Relaxed structures: Ba5Sb2OTe

In Ba5Sb2OTe, every Sb atom was replaced by As or Bi. Each began in the structure of Ba5Sb2OTe, and the atoms and the lattice relaxed within its symmetry.

Ba5Sb2OTe (P4/mmm), relaxed in vdW-DF3-opt1 (Quantum ESPRESSO):
{"group": "P4/mmm", "cell": {"a": 5.154, "c": 12.592}, "sites": [["Ba", "1a", 0, 0, 0], ["Ba", "2e", 0, 0.5, 0.5], ["Ba", "2h", 0.5, 0.5, 0.2628], ["O", "1d", 0.5, 0.5, 0.5], ["Sb", "2g", 0, 0, 0.2966], ["Te", "1c", 0.5, 0.5, 0]]}

Ba5Sb2OTe (P4/mmm), relaxed in LAK (VASP):
{"group": "P4/mmm", "cell": {"a": 5.284, "c": 12.962}, "sites": [["Ba", "1a", 0, 0, 0], ["Ba", "2e", 0, 0.5, 0.5], ["Ba", "2h", 0.5, 0.5, 0.2622], ["O", "1d", 0.5, 0.5, 0.5], ["Sb", "2g", 0, 0, 0.2963], ["Te", "1c", 0.5, 0.5, 0]]}

Ba5As2OTe (P4/mmm), unstable to distortion according to a learned potential, relaxed in PBEsol (VASP):
{"group": "P4/mmm", "cell": {"a": 5.045, "c": 12.326}, "sites": [["As", "2g", 0, 0, 0.3041], ["Ba", "1a", 0, 0, 0], ["Ba", "2e", 0, 0.5, 0.5], ["Ba", "2h", 0.5, 0.5, 0.2661], ["O", "1d", 0.5, 0.5, 0.5], ["Te", "1c", 0.5, 0.5, 0]]}

Ba5As2OTe (P4/mmm), unstable to distortion according to a learned potential, relaxed in r2SCAN (VASP):
{"group": "P4/mmm", "cell": {"a": 5.11, "c": 12.504}, "sites": [["As", "2g", 0, 0, 0.3046], ["Ba", "1a", 0, 0, 0], ["Ba", "2e", 0, 0.5, 0.5], ["Ba", "2h", 0.5, 0.5, 0.266], ["O", "1d", 0.5, 0.5, 0.5], ["Te", "1c", 0.5, 0.5, 0]]}

Ba5As2OTe (P4/mmm), unstable to distortion according to a learned potential, relaxed in vdW-DF3-opt1 (Quantum ESPRESSO):
{"group": "P4/mmm", "cell": {"a": 5.049, "c": 12.315}, "sites": [["As", "2g", 0, 0, 0.3036], ["Ba", "1a", 0, 0, 0], ["Ba", "2e", 0, 0.5, 0.5], ["Ba", "2h", 0.5, 0.5, 0.2661], ["O", "1d", 0.5, 0.5, 0.5], ["Te", "1c", 0.5, 0.5, 0]]}

Ba5As2OTe (P4/mmm), unstable to distortion according to a learned potential, relaxed in LAK (VASP):
{"group": "P4/mmm", "cell": {"a": 5.165, "c": 12.647}, "sites": [["As", "2g", 0, 0, 0.3035], ["Ba", "1a", 0, 0, 0], ["Ba", "2e", 0, 0.5, 0.5], ["Ba", "2h", 0.5, 0.5, 0.2659], ["O", "1d", 0.5, 0.5, 0.5], ["Te", "1c", 0.5, 0.5, 0]]}

Ba5Bi2OTe (P4/mmm), relaxed in PBEsol (VASP):
{"group": "P4/mmm", "cell": {"a": 5.18, "c": 12.701}, "sites": [["Ba", "1a", 0, 0, 0], ["Ba", "2e", 0, 0.5, 0.5], ["Ba", "2h", 0.5, 0.5, 0.2615], ["Bi", "2g", 0, 0, 0.2944], ["O", "1d", 0.5, 0.5, 0.5], ["Te", "1c", 0.5, 0.5, 0]]}

Ba5Bi2OTe (P4/mmm), relaxed in vdW-DF3-opt1 (Quantum ESPRESSO):
{"group": "P4/mmm", "cell": {"a": 5.187, "c": 12.691}, "sites": [["Ba", "1a", 0, 0, 0], ["Ba", "2e", 0, 0.5, 0.5], ["Ba", "2h", 0.5, 0.5, 0.2618], ["Bi", "2g", 0, 0, 0.2943], ["O", "1d", 0.5, 0.5, 0.5], ["Te", "1c", 0.5, 0.5, 0]]}

Ba5Bi2OTe (P4/mmm), relaxed in LAK (VASP):
{"group": "P4/mmm", "cell": {"a": 5.328, "c": 13.093}, "sites": [["Ba", "1a", 0, 0, 0], ["Ba", "2e", 0, 0.5, 0.5], ["Ba", "2h", 0.5, 0.5, 0.2613], ["Bi", "2g", 0, 0, 0.2934], ["O", "1d", 0.5, 0.5, 0.5], ["Te", "1c", 0.5, 0.5, 0]]}

Ba5As2OTe (P4/mmm), held on the lattice of Ba5Sb2OTe, relaxed in HSE06 (VASP):
{"group": "P4/mmm", "cell": {"a": 5.204, "c": 12.787}, "sites": [["As", "2g", 0, 0, 0.3088], ["Ba", "1a", 0, 0, 0], ["Ba", "2e", 0, 0.5, 0.5], ["Ba", "2h", 0.5, 0.5, 0.2667], ["O", "1d", 0.5, 0.5, 0.5], ["Te", "1c", 0.5, 0.5, 0]]}

Ba5As2OTe (P4/mmm), held on the lattice of Ba5Sb2OTe, relaxed in PBEsol (VASP):
{"group": "P4/mmm", "cell": {"a": 5.148, "c": 12.603}, "sites": [["As", "2g", 0, 0, 0.3081], ["Ba", "1a", 0, 0, 0], ["Ba", "2e", 0, 0.5, 0.5], ["Ba", "2h", 0.5, 0.5, 0.2672], ["O", "1d", 0.5, 0.5, 0.5], ["Te", "1c", 0.5, 0.5, 0]]}

Ba5As2OTe (P4/mmm), held on the lattice of Ba5Sb2OTe, relaxed in r2SCAN (VASP):
{"group": "P4/mmm", "cell": {"a": 5.222, "c": 12.799}, "sites": [["As", "2g", 0, 0, 0.3087], ["Ba", "1a", 0, 0, 0], ["Ba", "2e", 0, 0.5, 0.5], ["Ba", "2h", 0.5, 0.5, 0.2673], ["O", "1d", 0.5, 0.5, 0.5], ["Te", "1c", 0.5, 0.5, 0]]}

Ba5As2OTe (P4/mmm), held on the lattice of Ba5Sb2OTe, relaxed in vdW-DF3-opt1 (Quantum ESPRESSO):
{"group": "P4/mmm", "cell": {"a": 5.154, "c": 12.593}, "sites": [["As", "2g", 0, 0, 0.3076], ["Ba", "1a", 0, 0, 0], ["Ba", "2e", 0, 0.5, 0.5], ["Ba", "2h", 0.5, 0.5, 0.2672], ["O", "1d", 0.5, 0.5, 0.5], ["Te", "1c", 0.5, 0.5, 0]]}

Ba5As2OTe (P4/mmm), held on the lattice of Ba5Sb2OTe, relaxed in LAK (VASP):
{"group": "P4/mmm", "cell": {"a": 5.284, "c": 12.962}, "sites": [["As", "2g", 0, 0, 0.3076], ["Ba", "1a", 0, 0, 0], ["Ba", "2e", 0, 0.5, 0.5], ["Ba", "2h", 0.5, 0.5, 0.2672], ["O", "1d", 0.5, 0.5, 0.5], ["Te", "1c", 0.5, 0.5, 0]]}
